Cubic Sr2UCdO6 from first principles

This crystal was modelled from Ba2UCdO6 (Fm-3m) by replacing Ba by Sr.

How was it computed?
HSE06: hybrid DFT (our DFT code), gave the structure
r2SCAN: meta-GGA DFT (our DFT code), relaxed for itself
MACE-MPA-0: machine-learned potential, relaxed for itself

Computing times, on virtual CPUs of a shared AMD EPYC server
Method | k-points | One run
HSE06 (our DFT code) | 4×4×4 | 77 s on 2 CPUs
HSE06 (VASP) | 3×3×3 | not given
r2SCAN (our DFT code) | 5×5×5 | 9.7 s on 1 CPU
SCAN+rVV10 (VASP) | 5×5×5 | not given
mBJ (VASP) | 5×5×5 | not given
PBE0-1/3 (VASP) | 3×3×3 | not given
MACE-MPA-0 | n/a | 1.1 s on 1 CPU
One run is the wall time to compute the 10-atom cell from scratch, at fixed geometry with those k-points, plus any analysis of its bands, orbitals and charges, which differs between methods. Semilocal runs correct the energies, forces and stresses of HSE06 (our DFT code) and HSE06 (VASP) for a coarse k-mesh, and a single run's time leaves them out.

A machine-learned potential finds that this structure, once disturbed, distorts and gains at least 130 meV per atom. Spin-orbit coupling is left out of the properties listed below, though it is strong in a 5f shell. Spin-orbit coupling splits 5f bands by about 1 eV, so the gaps, masses and densities of states of a method without it are rough.

Where are the atoms?
The crystal is cubic (Fm-3m). Its primitive cell in extended XYZ format, in Å:
10
Lattice="0 4.2596 4.2596 4.2596 0 4.2596 4.2596 4.2596 0" pbc="T T T"
O 4.26 4.26 6.476
O 4.26 2.044 4.26
O 2.044 4.26 4.26
O 4.26 4.26 2.044
O 4.26 6.476 4.26
O 6.476 4.26 4.26
Cd 4.26 4.26 4.26
Sr 6.389 6.389 6.389
Sr 2.13 2.13 2.13
U 0 0 0

What does the calculation predict?
Property | HSE06 | r2SCAN | MACE-MPA-0
Band gap (eV) | 3.70 | 1.97 | n/a
Formation energy (eV/atom) | −2.712 | −2.843 | −2.772
Volume per atom (Å³) | 15.46 | 15.53 | 16.08
Highest TO phonon at Γ (cm⁻¹) | n/a | n/a | 758

In HSE06 the gap is nearly direct; the conduction edge is mainly U f. PBE0-1/3 typically makes a semiconductor's gap 1.1 eV too wide. The hybrid PBE0-1/3 in the program VASP disagrees on the band gap, giving 5.39 eV.

What is known of its stability?
At 0 K, PBEsol in our DFT code finds it unstable, with imaginary vibration at the zone centre (down to 206i cm⁻¹).